Tetragonal AlZrNbO6 from first principles

AlZrNbO6 was modelled from AlTiNbO6 (P42nm; itself made from AlTiTaO6 by substitution) by replacing Ti by Zr.

We optimised the atoms and lattice with plane-wave PBEsol in GPAW, keeping the symmetry. We then ran r2SCAN (VASP) on the result. For comparison we relaxed it with the machine-learned potential MACE-MPA-0.

Computing times, on virtual CPUs of a shared server
Method | k-points | One run
PBEsol (GPAW) | 5×5×3 | 5.2 min on 2 CPUs
r2SCAN (VASP) | 5×5×3 | not given
MACE-MPA-0 | n/a | under 1 s on 1 CPU
One run is the wall time to compute the 18-atom cell from scratch, at fixed geometry with those k-points, plus any analysis of its bands, orbitals and charges, which differs between methods.

Property | Method and value
Band gap (eV) | PBEsol gives 2.47, r2SCAN gives 2.97
Formation energy (eV/atom) | PBEsol gives −3.046, MACE-MPA-0 gives −3.070
Volume per atom (Å³) | PBEsol gives 11.05, MACE-MPA-0 gives 11.53
Bulk modulus (GPa) | MACE-MPA-0 gives 188
Harmonic-mean electron mass (m_e) | PBEsol gives 1.289
Harmonic-mean hole mass (m_e) | PBEsol gives 1.97

In PBEsol the gap is direct; the valence edge is mainly O p.

At 0 K, MACE-MPA-0 finds no imaginary vibration in a supercell of 72 atoms.

The crystal is tetragonal, P42nm (No. 102), with a = 4.665 Å, c = 9.135 Å. Its sites are O 4c (0.203, 0.797, 0.177), 4c (0.314, 0.314, 0.005), 4c (0.302, 0.302, 0.322); Al 2a (0, 0, 0.665); Zr 2a (0, 0, 0.996); Nb 2a (0, 0, 0.331). Zr has 6 O at 2.06 to 2.13 Å; Nb has 6 O at 1.95 to 2.01 Å; Al has 6 O at 1.91 to 1.96 Å.